Relaxed structures: Ta3W2

One point defect at a time was put into Ta3W2: Ta vacancy (8-fold site); Ta-on-W antisite; H interstitial. The perfect cell has 25 atoms. Its lattice was held, and the atoms relaxed.

A neutral Ta vacancy (8-fold site) in Ta3W2 (I4/mmm), 25-atom cell, relaxed in r2SCAN:
{"group": "I4/m", "cell": {"a": 7.249, "c": 16.218}, "sites": [["Ta", "4e", 0, 0, 0.1967], ["Ta", "8h", 0.0954, 0.2992, 0.5], ["Ta", "16i", 0.1022, 0.3009, 0.3037], ["W", "4e", 0, 0, 0.3992], ["W", "16i", 0.0963, 0.2932, 0.0977]]}

A neutral Ta vacancy (8-fold site) in Ta3W2 (I4/mmm), 25-atom cell, relaxed in PBEsol:
{"group": "I4/m", "cell": {"a": 7.203, "c": 16.124}, "sites": [["Ta", "4e", 0, 0, 0.1968], ["Ta", "8h", 0.0962, 0.2996, 0.5], ["Ta", "16i", 0.1018, 0.3007, 0.3032], ["W", "4e", 0, 0, 0.3994], ["W", "16i", 0.0966, 0.2939, 0.0978]]}

A neutral Ta-on-W antisite in Ta3W2 (I4/mmm), 25-atom cell, relaxed in r2SCAN:
{"group": "I4", "cell": {"a": 7.249, "c": 16.218}, "sites": [["Ta", "2a", 0, 0, 0.0036], ["Ta", "2a", 0, 0, 0.2002], ["Ta", "2a", 0, 0, 0.3973], ["Ta", "2a", 0, 0, 0.6], ["Ta", "8c", 0.1003, 0.2997, 0.8959], ["Ta", "8c", 0.1014, 0.3031, 0.7008], ["Ta", "8c", 0.1015, 0.3037, 0.5031], ["W", "2a", 0, 0, 0.7987], ["W", "8c", 0.0998, 0.2997, 0.3002], ["W", "8c", 0.1025, 0.3002, 0.1001]]}

A neutral Ta-on-W antisite in Ta3W2 (I4/mmm), 25-atom cell, relaxed in PBEsol:
{"group": "I4", "cell": {"a": 7.203, "c": 16.124}, "sites": [["Ta", "2a", 0, 0, 0.0033], ["Ta", "2a", 0, 0, 0.2001], ["Ta", "2a", 0, 0, 0.3973], ["Ta", "2a", 0, 0, 0.6], ["Ta", "8c", 0.1002, 0.2998, 0.8964], ["Ta", "8c", 0.1012, 0.3026, 0.7007], ["Ta", "8c", 0.1013, 0.3031, 0.5027], ["W", "2a", 0, 0, 0.7992], ["W", "8c", 0.0998, 0.2998, 0.3001], ["W", "8c", 0.1018, 0.3001, 0.1001]]}

A neutral H interstitial in Ta3W2 (I4/mmm), 25-atom cell, relaxed in r2SCAN:
{"group": "I-4", "cell": {"a": 7.249, "c": 16.218}, "sites": [["H", "2b", 0, 0, 0.5], ["Ta", "2c", 0, 0.5, 0.25], ["Ta", "4f", 0, 0.5, 0.0538], ["Ta", "8g", 0.1002, 0.8002, 0.75], ["Ta", "8g", 0.1004, 0.8006, 0.946], ["Ta", "8g", 0.1029, 0.7945, 0.5554], ["W", "4f", 0, 0.5, 0.6507], ["W", "8g", 0.0993, 0.8004, 0.1502], ["W", "8g", 0.1003, 0.799, 0.3492]]}

A neutral H interstitial in Ta3W2 (I4/mmm), 25-atom cell, relaxed in PBEsol:
{"group": "I-4", "cell": {"a": 7.203, "c": 16.124}, "sites": [["H", "2b", 0, 0, 0.5], ["Ta", "2c", 0, 0.5, 0.25], ["Ta", "4f", 0, 0.5, 0.0533], ["Ta", "8g", 0.1002, 0.8002, 0.7499], ["Ta", "8g", 0.1003, 0.8007, 0.9464], ["Ta", "8g", 0.103, 0.7942, 0.5551], ["W", "4f", 0, 0.5, 0.6508], ["W", "8g", 0.0991, 0.8005, 0.1503], ["W", "8g", 0.1002, 0.799, 0.3494]]}
